Computed properties of Ca2Mg4PBi3 (P3m1)

Ca2Mg4PBi3 was derived from Ca2Mg4AsBi3 (P3m1; itself made from CaMg2Bi2 by substitution) by replacing As by P.

How was it computed?
We optimised the atoms and lattice with plane-wave r2SCAN in VASP, keeping the symmetry. We then ran the hybrid HSE06 (VASP) on the result. For comparison we relaxed it with PBEsol (VASP).

Computing times, on virtual CPUs of a shared Intel Xeon server
Method | k-points | One run
r2SCAN (VASP) | 7×7×2 | not given
r2SCAN (GPAW) | 7×7×2 | 5.6 min on 8 CPUs
PBEsol (VASP) | 7×7×2 | not given
TASK (GPAW) | 7×7×2 | 11 min on 6 CPUs
HSE06 (VASP) | 4×4×1 | not given
One run is the wall time to compute the 10-atom cell from scratch, at fixed geometry with those k-points, plus any analysis of its bands, orbitals and charges, which differs between methods.

Spin-orbit coupling is left out of the properties listed below, though the crystal holds Bi. The formation energy's elemental references include orthorhombic P.

Where are the atoms?
The crystal is trigonal (P3m1). Its primitive cell in extended XYZ format, in Å:
10
Lattice="2.3098 -4.0006 0 2.3098 4.0006 0 0 0 15.0401" pbc="T T T"
Mg 2.31 1.334 2.865
Mg 2.31 -1.334 4.815
Mg 2.31 1.334 10.121
Mg 2.31 -1.334 12.018
Ca 0 0 14.961
Ca 0 0 7.747
P 2.31 -1.334 9.424
Bi 2.31 -1.334 1.839
Bi 2.31 1.334 5.852
Bi 2.31 1.334 13.077

What does the calculation predict?
Property | r2SCAN | HSE06 | PBEsol
Band gap (eV) | 0.96 | 1.05 | 0.48
Formation energy (eV/atom) | −0.766 | n/a | −0.629
Volume per atom (Å³) | 27.80 | n/a | 27.26
Harmonic-mean electron mass (m_e) | 0.468 | n/a | n/a
Harmonic-mean hole mass (m_e) | 0.20 | n/a | 0.14

In r2SCAN the gap is indirect; the valence edge is mainly Bi p. TASK in the program GPAW disagrees on the band gap, giving 1.67 eV.

What is known of its stability?
At 0 K, the machine-learned potential PET-OMAD-S finds no imaginary vibration in a supercell of 40 atoms.